Relaxed structures: InS

In InS, one In atom in 16 was replaced by Mn or Te. All runs used one cell of 32 atoms, in which the atoms and the lattice relaxed.

Mn substituting for In in InS (Pnnm), 1 in 16, spin-polarized, relaxed in r2SCAN:
32
Lattice="-9.0681 0.045 0 4.534 -0.0225 7.9451 -0.0547 10.7638 0" pbc="T T T"
In -3.965 1.289 0
Mn -8.554 1.605 0
S -4.723 3.701 0
S -0.147 3.814 0
S -8.96 7.108 0
S -4.411 7.07 0
In -5.144 9.496 0
In -0.421 9.541 0
S -7.134 1.659 1.91
S -2.365 1.679 1.963
In -6.33 4.072 1.96
In -1.718 4.126 2.001
In -7.396 6.664 1.985
In -2.811 6.704 1.971
S -6.713 9.102 1.983
S -2.101 9.13 1.966
In -3.998 1.289 3.937
S -4.721 3.709 3.916
S -4.414 7.051 3.949
In 0.536 1.267 4.008
S -0.187 3.686 4.029
S 0.12 7.029 3.996
In -5.118 9.474 3.953
In -0.584 9.451 3.992
In 2.816 4.104 5.944
S -2.6 1.637 6.035
S 2.169 1.657 5.982
In -1.796 4.049 5.986
In -2.862 6.642 5.961
In 1.723 6.682 5.974
S -2.179 9.079 5.962
S 2.433 9.107 5.979

Mn substituting for In in InS (Pnnm), 1 in 16, spin-polarized, relaxed in PBEsol (doubtful: it relaxed to a cell whose proportions differ from the given one's by over 8%):
32
Lattice="-8.2107 0.0226 0 4.1053 -0.0113 7.8634 -0.0222 10.9004 0" pbc="T T T"
In -3.733 1.315 0
Mn -8.118 1.663 0
S -4.069 3.805 0
S -8.197 3.956 0
S -4.105 7.072 0
S -0.052 7.182 0
In -4.509 9.56 0
In -0.305 9.77 0
S -6.402 1.633 1.739
S -1.889 1.612 1.85
In -5.801 4.09 1.908
In -6.599 6.758 1.947
In -1.649 4.137 2.007
In -2.412 6.803 1.959
S -6.184 9.26 1.961
S -2.055 9.289 2.004
S -4.097 3.763 3.839
In 0.479 1.283 3.905
S -4.129 7.044 3.917
S -0.023 7.032 3.947
In -4.477 9.54 3.878
In -3.626 1.294 3.959
S 0.009 3.752 4.024
In -0.371 9.529 3.986
In 2.456 4.126 5.857
In -2.493 6.746 5.916
In 1.693 6.792 5.904
S -2.079 9.249 5.902
S 2.051 9.278 5.86
S 2.216 1.601 6.014
In -1.696 4.079 5.955
S -2.296 1.622 6.125

Mn substituting for In in InS (Pnnm), 1 in 16, spin-polarized, relaxed in r2SCAN+rVV10 (doubtful: it relaxed to a cell whose proportions differ from the given one's by over 8%):
32
Lattice="-8.4098 0.0259 0 4.2049 -0.013 7.8948 -0.0273 10.9204 0" pbc="T T T"
In -3.771 1.314 0
Mn -8.245 1.619 0
S -4.23 3.789 0
S -0.017 3.939 0
S -4.174 7.132 0
S -8.412 7.194 0
In -4.68 9.609 0
In -0.342 9.699 0
S -6.55 1.652 1.809
S -2.008 1.655 1.886
In -5.922 4.105 1.924
In -1.642 4.169 2.005
In -6.78 6.758 1.967
In -2.523 6.804 1.967
S -6.311 9.254 1.968
S -2.055 9.282 1.988
In -3.69 1.296 3.949
In 0.515 1.283 3.946
S -4.247 3.753 3.863
S -4.19 7.107 3.929
In -4.644 9.589 3.91
S -0.042 3.74 4.032
S 0.015 7.094 3.966
In -0.439 9.576 3.984
In 2.563 4.156 5.89
In -2.575 6.745 5.928
In 1.682 6.791 5.928
S -2.106 9.241 5.927
S 2.15 9.269 5.907
S 2.197 1.642 6.009
In -1.717 4.092 5.971
S -2.345 1.639 6.086

Te substituting for In in InS (Pnnm), 1 in 16, relaxed in r2SCAN+rVV10:
32
Lattice="-8.7646 0.0555 0 4.3823 -0.0278 8.0993 -0.057 10.7759 0" pbc="T T T"
Te -7.572 1.037 0
In -3.808 1.303 0
S -4.67 3.682 0
S -8.743 3.851 0
S -8.692 6.992 0
S -4.365 7.069 0
In -0.563 9.386 0
In -4.996 9.536 0
S -2.316 1.704 1.994
In -1.621 4.124 1.969
In -2.779 6.68 1.999
S -2.119 9.136 2.007
In -6.149 4.155 2.056
In -7.134 6.736 2.054
S -6.537 9.168 2.051
S -6.723 1.716 2.402
In -4.085 1.389 3.83
S -4.523 3.86 4.038
S -4.33 7.072 4.026
In -0.553 9.484 4.035
S -0.14 3.832 4.061
S 0.052 7.044 4.073
In -4.935 9.512 4.064
In 0.297 1.361 4.269
S -2.341 1.688 5.697
In -1.767 4.127 6.043
In -2.752 6.708 6.045
S -2.154 9.14 6.048
S 2.066 1.676 6.105
In 2.761 4.096 6.13
In 1.604 6.652 6.101
S 2.264 9.109 6.093
